Relaxed structures: LaTiNO2

In LaTiNO2, every Ti atom was replaced by Zr or Hf. Each began in the structure of LaTiNO2, and the atoms and the lattice relaxed within its symmetry.

LaTiNO2 (Pmma), unstable to distortion according to a learned potential, relaxed in LAK (VASP):
{"group": "Pmma", "cell": {"a": 5.675, "b": 3.898, "c": 5.728}, "sites": [["La", "2e", 0.25, 0, 0.7693], ["N", "2d", 0, 0.5, 0.5], ["O", "2b", 0, 0.5, 0], ["O", "2e", 0.25, 0, 0.2195], ["Ti", "2f", 0.25, 0.5, 0.2705]]}

LaZrNO2 (Pmma), unstable to distortion according to a learned potential, relaxed in LAK (VASP):
{"group": "Pmma", "cell": {"a": 6.044, "b": 4.022, "c": 6.107}, "sites": [["La", "2e", 0.25, 0, 0.7881], ["N", "2d", 0, 0.5, 0.5], ["O", "2b", 0, 0.5, 0], ["O", "2e", 0.25, 0, 0.1848], ["Zr", "2f", 0.25, 0.5, 0.2709]]}

LaHfNO2 (Pmma), unstable to distortion according to a learned potential, relaxed in LAK (VASP):
{"group": "Pmma", "cell": {"a": 5.971, "b": 4.003, "c": 6.002}, "sites": [["Hf", "2f", 0.25, 0.5, 0.2652], ["La", "2e", 0.25, 0, 0.7749], ["N", "2d", 0, 0.5, 0.5], ["O", "2b", 0, 0.5, 0], ["O", "2e", 0.25, 0, 0.191]]}

LaZrNO2 (Pmma), held on the lattice of LaTiNO2, relaxed in r2SCAN (VASP):
{"group": "Pmma", "cell": {"a": 5.621, "b": 3.854, "c": 5.682}, "sites": [["La", "2e", 0.25, 0, 0.7585], ["N", "2d", 0, 0.5, 0.5], ["O", "2b", 0, 0.5, 0], ["O", "2e", 0.25, 0, 0.1791], ["Zr", "2f", 0.25, 0.5, 0.2564]]}

LaZrNO2 (Pmma), held on the lattice of LaTiNO2, relaxed in PBEsol (VASP):
{"group": "Pmma", "cell": {"a": 5.584, "b": 3.827, "c": 5.648}, "sites": [["La", "2e", 0.25, 0, 0.757], ["N", "2d", 0, 0.5, 0.5], ["O", "2b", 0, 0.5, 0], ["O", "2e", 0.25, 0, 0.1754], ["Zr", "2f", 0.25, 0.5, 0.2555]]}

LaZrNO2 (Pmma), held on the lattice of LaTiNO2, relaxed in LAK (VASP):
{"group": "Pmma", "cell": {"a": 5.674, "b": 3.898, "c": 5.727}, "sites": [["La", "2e", 0.25, 0, 0.7607], ["N", "2d", 0, 0.5, 0.5], ["O", "2b", 0, 0.5, 0], ["O", "2e", 0.25, 0, 0.1828], ["Zr", "2f", 0.25, 0.5, 0.2582]]}
